Relaxed structures: LiAg2

Films of LiAg2 with (0001) faces were cut to different thicknesses. Each has the bulk's composition, and bare surfaces. Indices refer to the conventional cell of the ordered crystal (P-3m1). On the cubic axes of the simpler crystal in which Li and Ag aren't told apart, (0001) is of the type {111}. The in-plane lattice was held at the bulk's, and all atoms relaxed.

LiAg2 (P-3m1), relaxed in RPBE (GPAW):
{"group": "P-3m1", "cell": {"a": 2.969, "c": 6.978}, "sites": [["Ag", "2d", "1/3", "2/3", 0.179], ["Li", "1b", 0, 0, 0.5]]}

The (0001) surface of LiAg2 (P-3m1), 6.8 Å film, relaxed in PBE (ABINIT):
3
Lattice="2.9293 0 0 -1.4646 2.5368 0 0 0 17.4044" pbc="T T F"
Ag 1.465 0.846 6.555
Li 0 0 8.702
Ag 0 1.691 10.849

The (0001) surface of LiAg2 (P-3m1), 6.8 Å film, relaxed in RPBE (GPAW):
3
Lattice="2.9693 0 0 -1.4846 2.5715 0 0 0 17.4044" pbc="T T F"
Ag 1.485 0.857 6.523
Li 0 0 8.702
Ag 0 1.714 10.881

The (0001) surface of LiAg2 (P-3m1), 13.7 Å film, relaxed in PBE (ABINIT):
6
Lattice="2.9293 0 0 -1.4646 2.5368 0 0 0 24.2404" pbc="T T F"
Ag 1.465 0.846 6.54
Li 0 0 8.705
Ag 0 1.691 10.887
Ag 1.465 0.846 13.354
Li 0 0 15.535
Ag 0 1.691 17.7

The (0001) surface of LiAg2 (P-3m1), 13.7 Å film, relaxed in RPBE (GPAW):
6
Lattice="2.9693 0 0 -1.4846 2.5715 0 0 0 24.2404" pbc="T T F"
Ag 1.485 0.857 6.443
Li 0 0 8.643
Ag 0 1.714 10.863
Ag 1.485 0.857 13.378
Li 0 0 15.597
Ag 0 1.714 17.797

The (0001) surface of LiAg2 (P-3m1), 20.5 Å film, relaxed in PBE (ABINIT):
9
Lattice="2.9293 0 0 -1.4646 2.5368 0 0 0 31.0764" pbc="T T F"
Ag 1.465 0.846 6.52
Li 0 0 8.681
Ag 0 1.691 10.866
Ag 1.465 0.846 13.322
Li 0 0 15.538
Ag 0 1.691 17.755
Ag 1.465 0.846 20.21
Li 0 0 22.395
Ag 0 1.691 24.556

The (0001) surface of LiAg2 (P-3m1), 20.5 Å film, relaxed in RPBE (GPAW):
9
Lattice="2.9693 0 0 -1.4846 2.5715 0 0 0 31.0764" pbc="T T F"
Ag 1.485 0.857 6.369
Li 0 0 8.565
Ag 0 1.714 10.785
Ag 1.485 0.857 13.288
Li 0 0 15.538
Ag 0 1.714 17.788
Ag 1.485 0.857 20.292
Li 0 0 22.512
Ag 0 1.714 24.708
